Relaxed structures: RuAl2

In RuAl2, one Al atom in 16 was replaced by Ag, Pt or Au. All runs used one cell of 24 atoms, in which the atoms and the lattice relaxed.

Ag substituting for Al in RuAl2 (Fddd), 1 in 16, relaxed in r2SCAN:
24
Lattice="-4.7337 -4.0015 4.4683 4.7337 -4.0015 -4.4683 4.6737 -4.0015 4.4039" pbc="T T T"
Al 3.587 -4.599 -2.228
Al 0.013 -6.611 0.027
Al 4.714 -6.634 -0.041
Al 2.375 -5.376 -0.022
Ru 4.644 -4.012 0.042
Al 2.341 -2.632 -0.007
Al 0.014 -1.369 0.01
Ru 5.865 -9.992 2.178
Al 3.469 -8.6 2.18
Al 5.865 -7.387 2.178
Ag 1.161 -7.33 2.21
Ru -1.29 -5.964 2.229
Ru 3.612 -5.964 2.191
Al 1.161 -4.68 2.21
Al -1.19 -3.373 2.203
Al 3.511 -3.373 2.217
Ru 1.161 -2.111 2.21
Al 2.307 -9.371 4.41
Ru 4.657 -8.015 4.393
Al 2.309 -6.611 4.393
Al -0.053 -5.376 4.442
Ru -2.322 -4.012 4.378
Ru 2.339 -4.013 4.431
Al 1.131 -8.645 6.646

Ag substituting for Al in RuAl2 (Fddd), 1 in 16, relaxed in PBEsol:
24
Lattice="-4.7258 -3.9962 4.4598 4.7258 -3.9962 -4.4598 4.6683 -3.9962 4.398" pbc="T T T"
Al 3.588 -4.586 -2.223
Al 0.014 -6.604 0.031
Al 4.707 -6.629 -0.04
Al 2.372 -5.372 -0.023
Ru 4.639 -4.007 0.044
Al 2.339 -2.632 -0.007
Al 0.015 -1.367 0.011
Ru 5.857 -9.979 2.176
Al 3.458 -8.583 2.177
Al 5.857 -7.377 2.176
Ag 1.16 -7.323 2.207
Ru -1.286 -5.955 2.226
Ru 3.606 -5.955 2.187
Al 1.16 -4.68 2.207
Al -1.186 -3.366 2.196
Al 3.506 -3.366 2.217
Ru 1.16 -2.107 2.207
Al 2.305 -9.359 4.403
Ru 4.653 -8.003 4.386
Al 2.305 -6.604 4.383
Al -0.053 -5.372 4.436
Ru -2.319 -4.007 4.37
Ru 2.335 -4.007 4.425
Al 1.131 -8.631 6.636

Pt substituting for Al in RuAl2 (Fddd), 1 in 16, relaxed in r2SCAN:
24
Lattice="-4.7449 -3.9821 4.4683 4.7449 -3.9821 -4.4683 4.6777 -3.9821 4.3961" pbc="T T T"
Al 3.631 -4.556 -2.246
Al 4.733 -6.623 -0.055
Al 2.386 -5.358 -0.036
Ru 4.657 -4 0.029
Al 2.334 -2.641 0.001
Al 0.009 -1.366 -0.004
Al 0.028 -6.585 0.075
Ru 5.872 -9.945 2.171
Al 3.436 -8.538 2.192
Al 5.872 -7.352 2.171
Pt 1.161 -7.24 2.207
Ru 3.628 -5.936 2.158
Al 1.161 -4.689 2.207
Al -1.207 -3.345 2.186
Al 3.529 -3.345 2.229
Ru 1.161 -2.086 2.207
Ru -1.305 -5.936 2.256
Al 2.294 -6.585 4.339
Al 2.313 -9.33 4.418
Ru 4.662 -7.976 4.388
Al -0.064 -5.358 4.45
Ru -2.335 -4 4.385
Ru 2.338 -3.994 4.423
Al 1.127 -8.605 6.639

Pt substituting for Al in RuAl2 (Fddd), 1 in 16, relaxed in PBEsol:
24
Lattice="-4.7336 -3.9817 4.4588 4.7336 -3.9817 -4.4588 4.6697 -3.9817 4.39" pbc="T T T"
Al 3.623 -4.55 -2.24
Al 4.722 -6.626 -0.053
Al 2.381 -5.361 -0.035
Ru 4.645 -4 0.034
Al 2.33 -2.644 0.001
Al 0.01 -1.366 -0.003
Al 0.029 -6.585 0.074
Ru 5.861 -9.943 2.169
Al 3.429 -8.532 2.188
Al 5.861 -7.351 2.169
Pt 1.159 -7.251 2.204
Ru 3.617 -5.934 2.156
Al 1.159 -4.695 2.204
Al -1.201 -3.343 2.179
Al 3.52 -3.343 2.228
Ru 1.159 -2.082 2.204
Ru -1.298 -5.934 2.252
Al 2.29 -6.585 4.333
Al 2.309 -9.329 4.41
Ru 4.656 -7.973 4.381
Al -0.062 -5.361 4.442
Ru -2.326 -4 4.373
Ru 2.333 -3.992 4.416
Al 1.127 -8.6 6.628

Au substituting for Al in RuAl2 (Fddd), 1 in 16, relaxed in r2SCAN:
24
Lattice="-4.7454 -4.0084 4.4688 4.7454 -4.0084 -4.4688 4.6747 -4.0084 4.393" pbc="T T T"
Al 3.603 -4.604 -2.239
Al 0.015 -6.618 0.034
Al 4.723 -6.645 -0.049
Al 2.383 -5.375 -0.036
Ru 4.647 -4.022 0.036
Al 2.342 -2.637 -0.008
Al 0.011 -1.375 0.003
Ru 5.87 -10.012 2.168
Al 3.462 -8.613 2.182
Al 5.87 -7.403 2.168
Au 1.16 -7.336 2.206
Ru -1.302 -5.969 2.238
Ru 3.622 -5.969 2.174
Al 1.16 -4.707 2.206
Al -1.193 -3.381 2.197
Al 3.513 -3.381 2.215
Ru 1.16 -2.122 2.206
Al 2.308 -9.392 4.409
Ru 4.658 -8.029 4.382
Al 2.304 -6.618 4.378
Al -0.064 -5.375 4.448
Ru -2.327 -4.022 4.376
Ru 2.337 -4.02 4.423
Al 1.124 -8.661 6.637

Au substituting for Al in RuAl2 (Fddd), 1 in 16, relaxed in PBEsol:
24
Lattice="-4.7366 -4.0038 4.4604 4.7366 -4.0038 -4.4604 4.6691 -4.0038 4.3879" pbc="T T T"
Al 3.6 -4.595 -2.234
Al 0.015 -6.61 0.036
Al 4.715 -6.641 -0.047
Al 2.379 -5.373 -0.034
Ru 4.64 -4.018 0.039
Al 2.339 -2.637 -0.007
Al 0.013 -1.372 0.004
Ru 5.862 -10 2.167
Al 3.454 -8.598 2.179
Al 5.862 -7.393 2.167
Au 1.159 -7.333 2.203
Ru -1.297 -5.962 2.235
Ru 3.614 -5.962 2.171
Al 1.159 -4.705 2.203
Al -1.189 -3.376 2.191
Al 3.507 -3.376 2.215
Ru 1.159 -2.118 2.203
Al 2.305 -9.379 4.402
Ru 4.654 -8.018 4.376
Al 2.303 -6.61 4.37
Al -0.062 -5.373 4.441
Ru -2.323 -4.018 4.367
Ru 2.333 -4.014 4.418
Al 1.125 -8.648 6.627
